SnCd3Br8 (P-6m2)

SnCd3Br8 was built from SnGe3I8 (P-6m2; itself made from GeI2 by substitution) by replacing I by Br, then replacing Ge by Cd.

How was it computed?
The geometry is from rev-vdW-DF2 (Quantum ESPRESSO, 50 Ry cutoff) under symmetry constraints. Single-point runs followed with GLLB-SC (GPAW). Values from LDA (VASP) follow a separate relaxation.

Computing times, on virtual CPUs of a shared server
Method | k-points | One run
rev-vdW-DF2 (Quantum ESPRESSO) | 7×7×1 | 2.6 min on 8 CPUs
LDA (VASP) | 7×7×1 | not given
GLLB-SC (GPAW) | 7×7×1 | not given
One run is the wall time to compute the 12-atom cell from scratch, at fixed geometry with those k-points, plus any analysis of its bands, orbitals and charges, which differs between methods.

A machine-learned potential finds that this structure, once disturbed, distorts and gains at least 97 meV per atom. The formation energy's elemental references include the Br2 molecule. In rev-vdW-DF2, the valence edge lies off the points of symmetry and was only roughly located, which at times puts the hole mass 10% or more off.

Where are the atoms?
The crystal is hexagonal (P-6m2). Its primitive cell in POSCAR format:
SnCd3Br8
1.0
-1.9494 3.3765 0
-1.9494 -3.3765 0
0 0 29.4272
Cd Sn Br
3 1 8
Direct
0 0 0.2531
0 0 0.5
0 0 0.7469
0 0 0
0.3333 0.6667 0.0668
0.3333 0.6667 0.194
0.3333 0.6667 0.3119
0.3333 0.6667 0.4411
0.3333 0.6667 0.5589
0.3333 0.6667 0.6881
0.3333 0.6667 0.806
0.3333 0.6667 0.9332

What does the calculation predict?
Property | rev-vdW-DF2 | GLLB-SC | LDA
Band gap (eV) | 1.40 | 2.69 | 1.34
Formation energy (eV/atom) | −0.926 | n/a | −0.961
Volume per atom (Å³) | 32.28 | n/a | 30.08
Harmonic-mean electron mass (m_e) | 0.362 | n/a | n/a
Harmonic-mean hole mass (m_e) | 1.54 | 1.87 | n/a

In rev-vdW-DF2 the gap is indirect; the valence edge is mainly Br p and Sn s; the conduction edge is mainly Cd s and Br p.

What is known of its stability?
At 0 K, local-orbital LDA in the program CP2K finds it unstable, with imaginary vibration at the zone centre (down to 39i cm⁻¹).